Relaxed structures: MnRhP

In MnRhP, every Rh atom was replaced by Co, Ru, Pd or Ir. Each began in the structure of MnRhP, and the atoms and the lattice relaxed within its symmetry.

MnRhP (P-62m), spin-polarized, relaxed in r2SCAN:
{"group": "P-62m", "cell": {"a": 6.224, "c": 3.582}, "sites": [["Mn", "3f", 0, 0.4017, 0], ["P", "1a", 0, 0, 0], ["P", "2d", "1/3", "2/3", 0.5], ["Rh", "3g", 0, 0.7338, 0.5]]}

MnRhP (P-62m), spin-polarized, relaxed in PBEsol:
{"group": "P-62m", "cell": {"a": 6.142, "c": 3.51}, "sites": [["Mn", "3f", 0, 0.401, 0], ["P", "1a", 0, 0, 0], ["P", "2d", "1/3", "2/3", 0.5], ["Rh", "3g", 0, 0.7358, 0.5]]}

MnRhP (P-62m), spin-polarized, relaxed in HSE12s (doubtful):
{"group": "P-62m", "cell": {"a": 6.288, "c": 3.706}, "sites": [["Mn", "3f", 0, 0.4163, 0], ["P", "1a", 0, 0, 0], ["P", "2d", "1/3", "2/3", 0.5], ["Rh", "3g", 0, 0.7509, 0.5]]}

MnRhP (P-62m), spin-polarized, relaxed in HSE06:
{"group": "P-62m", "cell": {"a": 6.262, "c": 3.657}, "sites": [["Mn", "3f", 0, 0.4155, 0], ["P", "1a", 0, 0, 0], ["P", "2d", "1/3", "2/3", 0.5], ["Rh", "3g", 0, 0.7449, 0.5]]}

MnCoP (P-62m), spin-polarized, relaxed in r2SCAN:
{"group": "P-62m", "cell": {"a": 5.833, "c": 3.455}, "sites": [["Co", "3g", 0, 0.7443, 0.5], ["Mn", "3f", 0, 0.4106, 0], ["P", "1a", 0, 0, 0], ["P", "2d", "1/3", "2/3", 0.5]]}

MnCoP (P-62m), spin-polarized, relaxed in HSE06 (doubtful):
{"group": "P-62m", "cell": {"a": 6.027, "c": 3.473}, "sites": [["Co", "3g", 0, 0.7519, 0.5], ["Mn", "3f", 0, 0.4128, 0], ["P", "1a", 0, 0, 0], ["P", "2d", "1/3", "2/3", 0.5]]}

MnRuP (P-62m), spin-polarized, not the ground state, unstable to distortion according to a learned potential, relaxed in PBEsol:
{"group": "P-62m", "cell": {"a": 6.181, "c": 3.49}, "sites": [["Mn", "3f", 0, 0.4055, 0], ["P", "1a", 0, 0, 0], ["P", "2d", "1/3", "2/3", 0.5], ["Ru", "3g", 0, 0.7411, 0.5]]}

MnRuP (P-62m), spin-polarized, not the ground state, unstable to distortion according to a learned potential, relaxed in HSE12s:
{"group": "P-62m", "cell": {"a": 6.367, "c": 3.482}, "sites": [["Mn", "3f", 0, 0.4029, 0], ["P", "1a", 0, 0, 0], ["P", "2d", "1/3", "2/3", 0.5], ["Ru", "3g", 0, 0.7449, 0.5]]}

MnRuP (P-62m), spin-polarized, not the ground state, unstable to distortion according to a learned potential, relaxed in HSE06:
{"group": "P-62m", "cell": {"a": 6.325, "c": 3.492}, "sites": [["Mn", "3f", 0, 0.4026, 0], ["P", "1a", 0, 0, 0], ["P", "2d", "1/3", "2/3", 0.5], ["Ru", "3g", 0, 0.7429, 0.5]]}

MnPdP (P-62m), spin-polarized, not the ground state, relaxed in r2SCAN:
{"group": "P-62m", "cell": {"a": 6.416, "c": 3.686}, "sites": [["Mn", "3f", 0, 0.4037, 0], ["P", "1a", 0, 0, 0], ["P", "2d", "1/3", "2/3", 0.5], ["Pd", "3g", 0, 0.7364, 0.5]]}

MnPdP (P-62m), spin-polarized, not the ground state, relaxed in PBEsol:
{"group": "P-62m", "cell": {"a": 6.225, "c": 3.547}, "sites": [["Mn", "3f", 0, 0.393, 0], ["P", "1a", 0, 0, 0], ["P", "2d", "1/3", "2/3", 0.5], ["Pd", "3g", 0, 0.7319, 0.5]]}

MnPdP (P-62m), spin-polarized, not the ground state, relaxed in HSE12s:
{"group": "P-62m", "cell": {"a": 6.495, "c": 3.726}, "sites": [["Mn", "3f", 0, 0.4064, 0], ["P", "1a", 0, 0, 0], ["P", "2d", "1/3", "2/3", 0.5], ["Pd", "3g", 0, 0.7407, 0.5]]}

MnPdP (P-62m), spin-polarized, not the ground state, relaxed in HSE06:
{"group": "P-62m", "cell": {"a": 6.456, "c": 3.713}, "sites": [["Mn", "3f", 0, 0.4052, 0], ["P", "1a", 0, 0, 0], ["P", "2d", "1/3", "2/3", 0.5], ["Pd", "3g", 0, 0.7388, 0.5]]}

MnIrP (P-62m), spin-polarized, relaxed in PBEsol:
{"group": "P-62m", "cell": {"a": 6.144, "c": 3.586}, "sites": [["Ir", "3g", 0, 0.734, 0.5], ["Mn", "3f", 0, 0.4008, 0], ["P", "1a", 0, 0, 0], ["P", "2d", "1/3", "2/3", 0.5]]}

MnIrP (P-62m), spin-polarized, relaxed in HSE12s (doubtful):
{"group": "P-62m", "cell": {"a": 6.276, "c": 3.759}, "sites": [["Ir", "3g", 0, 0.7487, 0.5], ["Mn", "3f", 0, 0.4162, 0], ["P", "1a", 0, 0, 0], ["P", "2d", "1/3", "2/3", 0.5]]}

MnIrP (P-62m), spin-polarized, relaxed in HSE06:
{"group": "P-62m", "cell": {"a": 6.242, "c": 3.751}, "sites": [["Ir", "3g", 0, 0.7464, 0.5], ["Mn", "3f", 0, 0.4182, 0], ["P", "1a", 0, 0, 0], ["P", "2d", "1/3", "2/3", 0.5]]}

MnCoP (P-62m), held on the lattice of MnRhP, spin-polarized, relaxed in r2SCAN:
{"group": "P-62m", "cell": {"a": 6.224, "c": 3.583}, "sites": [["Co", "3g", 0, 0.7537, 0.5], ["Mn", "3f", 0, 0.4101, 0], ["P", "1a", 0, 0, 0], ["P", "2d", "1/3", "2/3", 0.5]]}

MnCoP (P-62m), held on the lattice of MnRhP, spin-polarized, relaxed in PBEsol:
{"group": "P-62m", "cell": {"a": 6.142, "c": 3.51}, "sites": [["Co", "3g", 0, 0.7418, 0.5], ["Mn", "3f", 0, 0.4031, 0], ["P", "1a", 0, 0, 0], ["P", "2d", "1/3", "2/3", 0.5]]}

MnCoP (P-62m), held on the lattice of MnRhP, spin-polarized, relaxed in HSE12s (doubtful):
{"group": "P-62m", "cell": {"a": 6.288, "c": 3.706}, "sites": [["Co", "3g", 0, 0.7491, 0.5], ["Mn", "3f", 0, 0.4109, 0], ["P", "1a", 0, 0, 0], ["P", "2d", "1/3", "2/3", 0.5]]}

MnCoP (P-62m), held on the lattice of MnRhP, spin-polarized, relaxed in HSE06:
{"group": "P-62m", "cell": {"a": 6.256, "c": 3.661}, "sites": [["Co", "3g", 0, 0.7503, 0.5], ["Mn", "3f", 0, 0.4011, 0], ["P", "1a", 0, 0, 0], ["P", "2d", "1/3", "2/3", 0.5]]}
